Relaxed structures: WNbSe2Te2

Biaxial strain was applied to WNbSe2Te2 in the (0001) plane. Positive strain is tensile. Indices refer to the conventional cell of the ordered crystal (P3m1). The atoms and the rest of the lattice relaxed, so that the only stress is the imposed one.

WNbSe2Te2 (P3m1), relaxed in rev-vdW-DF2 (Quantum ESPRESSO):
{"group": "P3m1", "cell": {"a": 3.495, "c": 26.958}, "sites": [["Nb", "1b", "1/3", "2/3", 0.3874], ["Nb", "1b", "1/3", "2/3", 0.8714], ["Se", "1a", 0, 0, 0.4477], ["Se", "1a", 0, 0, 0.8095], ["Se", "1a", 0, 0, 0.9331], ["Se", "1b", "1/3", "2/3", 0.5624], ["Te", "1a", 0, 0, 0.3151], ["Te", "1b", "1/3", "2/3", 0.0519], ["Te", "1b", "1/3", "2/3", 0.1891], ["Te", "1b", "1/3", "2/3", 0.6906], ["W", "1a", 0, 0, 0.1205], ["W", "1a", 0, 0, 0.6214]]}

WNbSe2Te2 (P3m1), -1.6% biaxial strain in the (0001) plane, relaxed in rev-vdW-DF2 (Quantum ESPRESSO):
{"group": "P3m1", "cell": {"a": 3.439, "c": 27.167}, "sites": [["Nb", "1b", "1/3", "2/3", 0.3878], ["Nb", "1b", "1/3", "2/3", 0.8713], ["Se", "1a", 0, 0, 0.4486], ["Se", "1a", 0, 0, 0.8092], ["Se", "1a", 0, 0, 0.9332], ["Se", "1b", "1/3", "2/3", 0.5619], ["Te", "1a", 0, 0, 0.3152], ["Te", "1b", "1/3", "2/3", 0.0513], ["Te", "1b", "1/3", "2/3", 0.1893], ["Te", "1b", "1/3", "2/3", 0.6908], ["W", "1a", 0, 0, 0.1203], ["W", "1a", 0, 0, 0.6213]]}

WNbSe2Te2 (P3m1), -0.8% biaxial strain in the (0001) plane, relaxed in rev-vdW-DF2 (Quantum ESPRESSO):
{"group": "P3m1", "cell": {"a": 3.467, "c": 27.065}, "sites": [["Nb", "1b", "1/3", "2/3", 0.3875], ["Nb", "1b", "1/3", "2/3", 0.8713], ["Se", "1a", 0, 0, 0.4481], ["Se", "1a", 0, 0, 0.8093], ["Se", "1a", 0, 0, 0.9331], ["Se", "1b", "1/3", "2/3", 0.5622], ["Te", "1a", 0, 0, 0.3151], ["Te", "1b", "1/3", "2/3", 0.0516], ["Te", "1b", "1/3", "2/3", 0.1892], ["Te", "1b", "1/3", "2/3", 0.6907], ["W", "1a", 0, 0, 0.1204], ["W", "1a", 0, 0, 0.6214]]}

WNbSe2Te2 (P3m1), +0.8% biaxial strain in the (0001) plane, relaxed in rev-vdW-DF2 (Quantum ESPRESSO):
{"group": "P3m1", "cell": {"a": 3.523, "c": 26.849}, "sites": [["Nb", "1b", "1/3", "2/3", 0.3872], ["Nb", "1b", "1/3", "2/3", 0.8714], ["Se", "1a", 0, 0, 0.4473], ["Se", "1a", 0, 0, 0.8097], ["Se", "1a", 0, 0, 0.933], ["Se", "1b", "1/3", "2/3", 0.5627], ["Te", "1a", 0, 0, 0.3151], ["Te", "1b", "1/3", "2/3", 0.0521], ["Te", "1b", "1/3", "2/3", 0.1889], ["Te", "1b", "1/3", "2/3", 0.6907], ["W", "1a", 0, 0, 0.1205], ["W", "1a", 0, 0, 0.6216]]}

WNbSe2Te2 (P3m1), +1.6% biaxial strain in the (0001) plane, relaxed in rev-vdW-DF2 (Quantum ESPRESSO):
{"group": "P3m1", "cell": {"a": 3.551, "c": 26.731}, "sites": [["Nb", "1b", "1/3", "2/3", 0.387], ["Nb", "1b", "1/3", "2/3", 0.8715], ["Se", "1a", 0, 0, 0.4469], ["Se", "1a", 0, 0, 0.8099], ["Se", "1a", 0, 0, 0.933], ["Se", "1b", "1/3", "2/3", 0.5628], ["Te", "1a", 0, 0, 0.315], ["Te", "1b", "1/3", "2/3", 0.0524], ["Te", "1b", "1/3", "2/3", 0.1889], ["Te", "1b", "1/3", "2/3", 0.6905], ["W", "1a", 0, 0, 0.1206], ["W", "1a", 0, 0, 0.6216]]}

WNbSe2Te2 (P3m1), +1.6% biaxial strain in the (0001) plane, other dimensions held, relaxed in rev-vdW-DF2 (Quantum ESPRESSO):
{"group": "P3m1", "cell": {"a": 3.551, "c": 26.952}, "sites": [["Nb", "1b", "1/3", "2/3", 0.3871], ["Nb", "1b", "1/3", "2/3", 0.8714], ["Se", "1a", 0, 0, 0.4466], ["Se", "1a", 0, 0, 0.8102], ["Se", "1a", 0, 0, 0.9325], ["Se", "1b", "1/3", "2/3", 0.5632], ["Te", "1a", 0, 0, 0.3156], ["Te", "1b", "1/3", "2/3", 0.0528], ["Te", "1b", "1/3", "2/3", 0.1884], ["Te", "1b", "1/3", "2/3", 0.69], ["W", "1a", 0, 0, 0.1206], ["W", "1a", 0, 0, 0.6215]]}
